Orthorhombic Sr2Ru4Ge2AsP from first principles

This crystal was derived from SrRu2GeP (I4mm) by replacing 50% of the P by As in an ordered pattern.

Method
Structure relaxed by r2SCAN in our DFT code. Relaxed separately: the hybrid HSE06 (our DFT code), PBEsol (our DFT code) and the machine-learned potential MACE-MPA-0.

Computing times, on virtual CPUs of a shared AMD EPYC server
Method | k-points | One run
r2SCAN (our DFT code) | 5×6×6 | 1.7 min on 1 CPU
PBEsol (our DFT code) | 5×6×6 | 65 s on 1 CPU
r2SCAN+SOC (our DFT code) | 5×6×6 | 1.9 min on 2 CPUs
HSE06 (our DFT code) | 5×6×6 | 71 s on 6 CPUs
MACE-MPA-0 | n/a | under 1 s on 1 CPU
One run is the wall time to compute the 10-atom cell from scratch, at fixed geometry with those k-points, plus any analysis of its bands, orbitals and charges, which differs between methods.

The formation energy's elemental references include orthorhombic P. HSE06 tends to make a metal's bands too wide and its moments too large, so a GGA is often nearer to measurement. The density of states is a broadened average over interpolated bands, and can be 20% or more from the value at the Fermi level itself.

Properties
Property | r2SCAN | HSE06 | PBEsol | MACE-MPA-0
Formation energy (eV/atom) | −0.744 | −0.790 | −0.678 | −0.660
Volume per atom (Å³) | 18.87 | 18.63 | 18.24 | 19.48
Bulk modulus (GPa) | n/a | 87 | 95 | 68
Density of states within 0.4 eV of E_F (states/eV per atom) | 0.44 | 0.33 | 0.46 | n/a
Shear modulus (GPa) | n/a | 69 | 64 | 48
Debye temperature from elasticity (K) | n/a | 378 | 365 | 318

It has no band gap in r2SCAN, and the states at the Fermi level are mainly Ru d. It has none in HSE06 either. GAM in the program VASP disagrees on the formation energy, giving −0.403 eV/atom.

Stability
At 0 K, r2SCAN finds no imaginary vibration at the zone centre.

Structure
The crystal is orthorhombic, Amm2 (No. 38), with a = 5.961 Å, b = 5.958 Å, c = 10.625 Å. Its sites are As 2b (1/2, 0, 0.8641); P 2a (0, 0, 0.3485); Ge 2a (0, 0, 0.6399), 2b (1/2, 0, 0.1435); Sr 2a (0, 0, 0.0005), 2b (1/2, 0, 0.5008); Ru 8f (0.245, 0.247, 0.2558).